Relaxed structures: Cu2ZnSiSe4

In Cu2ZnSiSe4, one Zn atom in 4 was replaced by Fe or Ge. All runs used one cell of 32 atoms, in which the atoms and the lattice relaxed.

Cu2ZnSiSe4 (Pmn21), relaxed in SG4 (VASP):
{"group": "Pmn2_1", "cell": {"a": 7.696, "b": 6.714, "c": 6.409}, "sites": [["Cu", "4b", 0.2472, 0.8252, 0.9972], ["Se", "2a", 0, 0.3158, 0.6491], ["Se", "2a", 0, 0.6532, 0.1261], ["Se", "4b", 0.2411, 0.1604, 0.1282], ["Si", "2a", 0, 0.3309, 0.0089], ["Zn", "2a", 0, 0.6508, 0.5094]]}

Fe substituting for Zn in Cu2ZnSiSe4 (Pmn21), 1 in 4, spin-polarized, relaxed in HSE06 (our DFT code):
32
Lattice="0 -6.8177 -6.4816 0 6.8249 -6.4891 7.8009 0.0036 -6.4854" pbc="T T T"
Cu 5.838 1.203 -16.225
Se 5.773 -1.118 -15.403
Cu 1.926 -1.181 -12.981
Cu 5.868 -1.181 -12.982
Zn 3.9 2.392 -12.916
Se 5.945 -5.685 -12.158
Se 1.856 1.136 -12.161
Se 5.94 1.131 -12.155
Se 3.896 -2.172 -11.972
Zn 0 -2.388 -9.671
Si 3.882 -2.251 -9.675
Cu 1.963 1.2 -9.74
Cu 5.83 1.191 -9.737
Si 3.919 4.57 -9.678
Se 3.899 -4.404 -8.913
Se 2.028 -1.121 -8.918
Se 5.734 -1.125 -8.917
Se 3.902 2.417 -8.917
Se 2.067 5.696 -8.921
Se 0 2.193 -8.719
Cu 1.933 -1.185 -6.497
Cu 5.875 -1.185 -6.495
Si 0 -4.558 -6.432
Si 0 2.248 -6.427
Zn 3.901 2.388 -6.431
Se 0 -2.408 -5.671
Se 1.861 1.127 -5.67
Se 0 4.404 -5.674
Se 3.905 -2.176 -5.486
Cu 1.971 1.187 -3.251
Fe 0 -2.36 -3.165
Se 0 2.171 -2.246

Fe substituting for Zn in Cu2ZnSiSe4 (Pmn21), 1 in 4, spin-polarized, relaxed in PBEsol (our DFT code):
32
Lattice="0 -6.6963 -6.3998 0 6.6981 -6.4017 7.7009 0.0009 -6.4007" pbc="T T T"
Cu 5.776 1.176 -16.009
Se 5.722 -1.072 -15.171
Cu 1.902 -1.16 -12.831
Cu 5.81 -1.172 -12.808
Zn 3.849 2.329 -12.75
Se 5.846 -5.619 -11.977
Se 1.855 1.078 -11.978
Se 5.841 1.075 -11.972
Se 3.848 -2.117 -11.862
Zn 0 -2.334 -9.554
Cu 5.758 1.149 -9.605
Cu 1.925 1.175 -9.608
Si 3.847 -2.21 -9.546
Si 3.854 4.487 -9.547
Se 3.85 -4.388 -8.802
Se 1.979 -1.073 -8.77
Se 5.741 -1.103 -8.796
Se 3.851 2.309 -8.803
Se 1.96 5.594 -8.797
Se 0 2.189 -8.674
Cu 1.891 -1.172 -6.408
Cu 5.799 -1.161 -6.43
Si 0 2.209 -6.355
Si 0 -4.466 -6.342
Zn 3.852 2.328 -6.349
Se 1.86 1.074 -5.572
Se 0 4.381 -5.6
Se 0 -2.31 -5.532
Se 3.853 -2.117 -5.461
Cu 1.943 1.148 -3.205
Fe 0 -2.305 -3.129
Se 0 2.118 -2.253

Fe substituting for Zn in Cu2ZnSiSe4 (Pmn21), 1 in 4, spin-polarized, relaxed in r2SCAN (our DFT code):
32
Lattice="0 -6.7503 -6.4458 0 6.7594 -6.4553 7.7567 0.0045 -6.4505" pbc="T T T"
Cu 5.814 1.192 -16.136
Se 5.754 -1.09 -15.302
Cu 1.916 -1.16 -12.921
Cu 5.838 -1.168 -12.913
Zn 3.877 2.36 -12.852
Se 5.899 -5.641 -12.075
Se 1.857 1.114 -12.08
Se 5.893 1.108 -12.075
Se 3.873 -2.14 -11.93
Cu 1.943 1.188 -9.685
Cu 5.8 1.166 -9.684
Zn 0 -2.354 -9.624
Si 3.863 -2.228 -9.623
Si 3.894 4.527 -9.627
Se 3.876 -4.395 -8.867
Se 2.003 -1.094 -8.851
Se 5.733 -1.112 -8.861
Se 3.881 2.36 -8.872
Se 2.024 5.643 -8.865
Se 0 2.189 -8.702
Cu 1.918 -1.172 -6.462
Cu 5.841 -1.165 -6.471
Si 0 -4.504 -6.395
Si 0 2.23 -6.397
Zn 3.879 2.355 -6.401
Se 0 -2.346 -5.619
Se 1.864 1.103 -5.624
Se 0 4.397 -5.644
Se 3.884 -2.145 -5.48
Fe 0 -2.326 -3.154
Cu 1.957 1.161 -3.234
Se 0 2.144 -2.254

Ge substituting for Zn in Cu2ZnSiSe4 (Pmn21), 1 in 4, relaxed in HSE06 (our DFT code):
32
Lattice="0 -6.8052 -6.4931 0 6.7405 -6.4255 8.0122 -0.0323 -6.4593" pbc="T T T"
Cu 5.997 1.127 -16.139
Se 6.032 -1.245 -15.363
Cu 2.018 -1.266 -12.884
Cu 6.038 -1.284 -12.919
Zn 3.998 2.295 -12.854
Se 6.119 -5.712 -12.137
Se 1.893 1.061 -12.103
Se 6.126 1.061 -12.14
Se 4.01 -2.224 -11.922
Zn 0 -2.485 -9.687
Cu 2.016 1.159 -9.68
Cu 5.97 1.151 -9.724
Si 3.879 -2.284 -9.624
Si 4.134 4.489 -9.59
Se 3.994 -4.45 -8.908
Se 1.98 -1.213 -8.903
Se 4.018 2.323 -8.874
Se 5.592 -1.086 -8.801
Se 2.42 5.687 -8.768
Se 0 2.142 -8.733
Si 0 -4.62 -6.46
Cu 1.974 -1.251 -6.46
Cu 5.995 -1.233 -6.424
Si 0 2.203 -6.424
Zn 4.014 2.327 -6.394
Se 0 -2.464 -5.701
Se 1.886 1.093 -5.68
Se 0 4.369 -5.696
Se 4.002 -2.191 -5.463
Cu 2.042 1.183 -3.265
Ge 0 -2.117 -3.077
Se 0 2.039 -2.269

Ge substituting for Zn in Cu2ZnSiSe4 (Pmn21), 1 in 4, relaxed in PBEsol (our DFT code):
32
Lattice="0 -6.6882 -6.426 0 6.6227 -6.3572 7.9209 -0.0327 -6.3916" pbc="T T T"
Cu 5.932 1.106 -15.967
Se 5.978 -1.192 -15.18
Cu 5.965 -1.263 -12.794
Cu 1.993 -1.24 -12.734
Zn 3.953 2.235 -12.723
Se 6.024 -5.636 -11.982
Se 6.026 1.007 -11.99
Se 1.897 1.019 -11.947
Se 3.972 -2.171 -11.837
Zn 0 -2.431 -9.589
Cu 1.989 1.139 -9.576
Cu 5.909 1.126 -9.632
Si 3.842 -2.25 -9.523
Si 4.079 4.406 -9.488
Se 3.952 -4.434 -8.82
Se 1.943 -1.16 -8.788
Se 3.969 2.222 -8.786
Se 5.551 -1.037 -8.671
Se 0 2.076 -8.677
Se 2.37 5.618 -8.637
Si 0 -4.537 -6.4
Cu 1.956 -1.231 -6.402
Si 0 2.161 -6.356
Cu 5.928 -1.208 -6.343
Zn 3.968 2.268 -6.331
Se 0 -2.364 -5.665
Se 1.895 1.039 -5.599
Se 0 4.347 -5.632
Se 3.948 -2.139 -5.446
Cu 2.012 1.159 -3.24
Ge 0 -2.049 -3.051
Se 0 1.981 -2.292

Ge substituting for Zn in Cu2ZnSiSe4 (Pmn21), 1 in 4, relaxed in r2SCAN (our DFT code):
32
Lattice="0 -6.7509 -6.478 0 6.6771 -6.4005 7.9603 -0.0369 -6.4392" pbc="T T T"
Cu 5.964 1.105 -16.087
Se 6.001 -1.229 -15.305
Cu 5.994 -1.276 -12.893
Cu 2.008 -1.257 -12.83
Zn 3.973 2.252 -12.814
Se 6.066 -5.682 -12.083
Se 6.069 1.024 -12.084
Se 1.894 1.032 -12.044
Se 3.993 -2.211 -11.902
Zn 0 -2.465 -9.663
Cu 5.931 1.124 -9.7
Si 3.862 -2.272 -9.593
Cu 1.996 1.142 -9.648
Si 4.098 4.442 -9.554
Se 3.972 -4.448 -8.882
Se 1.96 -1.193 -8.866
Se 3.988 2.266 -8.844
Se 5.566 -1.067 -8.742
Se 0 2.11 -8.72
Se 2.395 5.647 -8.703
Si 0 -4.587 -6.456
Cu 1.966 -1.239 -6.453
Cu 5.952 -1.22 -6.39
Si 0 2.181 -6.402
Zn 3.988 2.289 -6.375
Se 0 -2.419 -5.723
Se 0 4.357 -5.67
Se 1.891 1.061 -5.645
Se 3.967 -2.174 -5.463
Cu 2.029 1.161 -3.261
Ge 0 -2.078 -3.102
Se 0 2.004 -2.29

Ge substituting for Zn in Cu2ZnSiSe4 (Pmn21), 1 in 4, relaxed in SG4 (VASP):
32
Lattice="0 -6.673 -6.4172 0 6.6016 -6.3421 7.9353 -0.0357 -6.3797" pbc="T T T"
Cu 5.948 1.106 -15.933
Se 5.999 -1.201 -15.154
Cu 5.98 -1.282 -12.769
Cu 1.99 -1.251 -12.721
Zn 3.959 2.226 -12.694
Se 6.037 -5.629 -11.962
Se 6.044 0.999 -11.983
Se 1.898 1.008 -11.925
Se 3.975 -2.163 -11.812
Zn 0 -2.453 -9.568
Cu 1.987 1.141 -9.553
Cu 5.922 1.122 -9.625
Si 3.833 -2.252 -9.504
Si 4.103 4.385 -9.467
Se 3.955 -4.431 -8.806
Se 1.936 -1.165 -8.774
Se 3.981 2.206 -8.769
Se 5.544 -1.044 -8.664
Se 0 2.106 -8.67
Se 2.392 5.593 -8.627
Si 0 -4.531 -6.378
Cu 1.956 -1.246 -6.389
Si 0 2.158 -6.352
Cu 5.945 -1.215 -6.341
Zn 3.977 2.262 -6.314
Se 0 -2.365 -5.627
Se 1.891 1.035 -5.603
Se 0 4.332 -5.617
Se 3.961 -2.128 -5.432
Cu 2.013 1.158 -3.245
Ge 0 -1.995 -3.028
Se 0 1.95 -2.273
